Relaxed structures: CaZn2O3

In CaZn2O3, one Zn atom in 8 (site 2 of 2) was replaced by Fe or Ga. All runs used one cell of 24 atoms, in which the atoms and the lattice relaxed.

Fe substituting for Zn (site 2 of 2) in CaZn2O3 (P3m1), 1 in 8, spin-polarized, relaxed in r2SCAN (VASP):
{"group": "P3m1", "cell": {"a": 6.761, "c": 8.313}, "sites": [["Ca", "1c", "2/3", "1/3", 0.331], ["Ca", "3d", 0.1666, 0.3333, 0.3324], ["Fe", "1a", 0, 0, 0.6823], ["O", "1a", 0, 0, 0.9151], ["O", "1b", "1/3", "2/3", 0.2241], ["O", "1c", "2/3", "1/3", 0.6052], ["O", "3d", 0.0001, 0.5, 0.9172], ["O", "3d", 0.1638, 0.3277, 0.6086], ["O", "3d", 0.3324, 0.1662, 0.223], ["Zn", "1b", "1/3", "2/3", 0.9889], ["Zn", "3d", 0.3357, 0.1678, 0.989], ["Zn", "3d", 0.5012, 0.0024, 0.681]]}

Fe substituting for Zn (site 2 of 2) in CaZn2O3 (P3m1), 1 in 8, spin-polarized, relaxed in PBEsol (VASP):
{"group": "P3m1", "cell": {"a": 6.742, "c": 8.264}, "sites": [["Ca", "1c", "2/3", "1/3", 0.3295], ["Ca", "3d", 0.1664, 0.3328, 0.3326], ["Fe", "1a", 0, 0, 0.6802], ["O", "1a", 0, 0, 0.9139], ["O", "1b", "1/3", "2/3", 0.2261], ["O", "1c", "2/3", "1/3", 0.6038], ["O", "3d", 0.0003, 0.5001, 0.9179], ["O", "3d", 0.1633, 0.3266, 0.6089], ["O", "3d", 0.3319, 0.1659, 0.2237], ["Zn", "1b", "1/3", "2/3", 0.9894], ["Zn", "3d", 0.3353, 0.1677, 0.9883], ["Zn", "3d", 0.5013, 0.0026, 0.6808]]}

Ga substituting for Zn (site 2 of 2) in CaZn2O3 (P3m1), 1 in 8, relaxed in r2SCAN (VASP):
{"group": "P3m1", "cell": {"a": 6.783, "c": 8.302}, "sites": [["Ca", "1c", "2/3", "1/3", 0.3291], ["Ca", "3d", 0.1664, 0.3329, 0.3322], ["Ga", "1a", 0, 0, 0.6839], ["O", "1a", 0, 0, 0.9101], ["O", "1b", "1/3", "2/3", 0.2251], ["O", "1c", "2/3", "1/3", 0.6038], ["O", "3d", 0.0004, 0.5002, 0.9174], ["O", "3d", 0.1566, 0.3132, 0.6119], ["O", "3d", 0.3311, 0.1656, 0.2222], ["Zn", "1b", "1/3", "2/3", 0.9888], ["Zn", "3d", 0.3382, 0.1691, 0.9881], ["Zn", "3d", 0.5027, 0.0055, 0.6812]]}

Ga substituting for Zn (site 2 of 2) in CaZn2O3 (P3m1), 1 in 8, relaxed in PBEsol (VASP):
{"group": "P3m1", "cell": {"a": 6.764, "c": 8.268}, "sites": [["Ca", "1c", "2/3", "1/3", 0.3284], ["Ca", "3d", 0.1665, 0.3329, 0.3315], ["Ga", "1a", 0, 0, 0.6838], ["O", "1a", 0, 0, 0.9109], ["O", "1b", "1/3", "2/3", 0.2261], ["O", "1c", "2/3", "1/3", 0.6025], ["O", "3d", 0.0005, 0.5002, 0.918], ["O", "3d", 0.1571, 0.3141, 0.6108], ["O", "3d", 0.3311, 0.1656, 0.2234], ["Zn", "1b", "1/3", "2/3", 0.9886], ["Zn", "3d", 0.3383, 0.1691, 0.9884], ["Zn", "3d", 0.5028, 0.0056, 0.6811]]}
